Relaxed structures: MnTiAsSb

Films of MnTiAsSb with (11-20) faces were cut to different thicknesses. Each has the bulk's composition, and bare surfaces. The in-plane lattice was held at the bulk's, and all atoms relaxed.

The (11-20) surface of MnTiAsSb (P3m1), 3.7 Å film, spin-polarized, relaxed in PBE:
8
Lattice="6.2119 0 0 0 6.4848 0 0 0 14.8718" pbc="T T F"
Sb 4.642 1.621 5.91
As 1.559 4.864 6.349
Ti 0.021 0 7.436
Mn 3.097 0 7.436
Ti 0.021 3.242 7.436
Mn 3.097 3.242 7.436
As 1.559 1.621 8.523
Sb 4.642 4.864 8.961

The (11-20) surface of MnTiAsSb (P3m1), 5.6 Å film, spin-polarized, relaxed in PBE:
12
Lattice="6.2119 0 0 0 6.4848 0 0 0 16.7435" pbc="T T F"
Sb 4.611 1.131 6.319
Mn 2.966 3.235 6.608
As 1.606 5.311 6.551
Ti 0.151 3.275 6.72
Ti 0.102 0.003 8.372
Mn 3.024 0.055 8.372
As 1.609 2.09 8.372
Sb 4.548 4.373 8.372
Ti 0.151 3.275 10.024
Mn 2.966 3.235 10.136
As 1.606 5.311 10.193
Sb 4.611 1.131 10.425

The (11-20) surface of MnTiAsSb (P3m1), 7.5 Å film, spin-polarized, relaxed in PBE:
16
Lattice="6.2119 0 0 0 6.4848 0 0 0 18.6153" pbc="T T F"
Sb 4.671 1.179 6.163
As 1.571 5.232 6.47
Mn 3.014 3.213 6.726
Ti 0.098 3.252 6.902
Mn 3.016 0.06 8.052
Ti 0.114 0.011 8.162
As 1.622 2.131 8.51
Sb 4.531 4.375 8.546
Sb 4.531 1.133 10.07
As 1.622 5.374 10.105
Ti 0.114 3.254 10.453
Mn 3.016 3.302 10.563
Ti 0.098 0.01 11.713
Mn 3.014 6.456 11.89
As 1.571 1.99 12.145
Sb 4.671 4.422 12.452
